Crystal record: Y2MnAsO8 (I-4m2)

The starting structure is a calculated one, made by putting other elements into a structure from the Materials Project or the Crystallography Open Database and relaxing it with the learned potential PET-OMat.

How was it computed?
HSE06: hybrid DFT, gave the structure
r2SCAN: meta-GGA DFT, relaxed for itself

Computing times, on virtual CPUs of a shared AMD EPYC server
Method | k-points | One run
HSE06 | 5×5×5 | 2.2 min on 4 CPUs
r2SCAN | 5×5×5 | 98 s on 1 CPU
r2SCAN+rVV10 | 5×5×5 | 50 s on 1 CPU
HISS | 3×3×3 | 1.7 min on 1 CPU
One run is the wall time to compute the 12-atom cell from scratch, at fixed geometry with those k-points, plus any analysis of its bands, orbitals and charges, which differs between methods.

The formation energy's elemental references include antiferromagnetic fcc Mn. Bulk Y2MnAsO8 was computed with parallel spins. At its relaxed geometry under PBEsol, the lower of two antiparallel starts ends within 15 meV per magnetic atom, so the true order is left open.

Where are the atoms?
The crystal is tetragonal (I-4m2). Its primitive cell in POSCAR format:
Y2MnAsO8
1.0
-3.5432 -3.5432 -3.1178
3.5432 3.5432 -3.1178
3.5432 -3.5432 3.1178
O Mn As Y
8 1 1 2
Direct
0.1463 0.3264 0.8199
0.6736 0.8537 0.1801
0.5066 0.3264 0.1801
0.6736 0.4934 0.8199
0.6057 0.9253 0.6804
0.0747 0.3943 0.3196
0.2449 0.9253 0.3196
0.0747 0.7551 0.6804
0.5 0.5 0
0.25 0.75 0.5
0 0 0
0.75 0.25 0.5

What does the calculation predict?
Band gap (eV): HSE06 gives 3.24, r2SCAN gives 1.52
Formation energy (eV/atom): HSE06 gives −2.416, r2SCAN gives −2.642
Spin moment per atom (μB): HSE06 gives 0.17, r2SCAN gives 0.17
Volume per atom (Å³): HSE06 gives 13.05, r2SCAN gives 13.08

The hybrid HISS in a DFT program disagrees on the band gap, giving 4.10 eV. PBEsol+DMFT in the program w2dynamics has no result, as its Monte Carlo chains stayed in different states.

What is known of its stability?
At 0 K, PBEsol in a DFT program finds no imaginary vibration at the zone centre.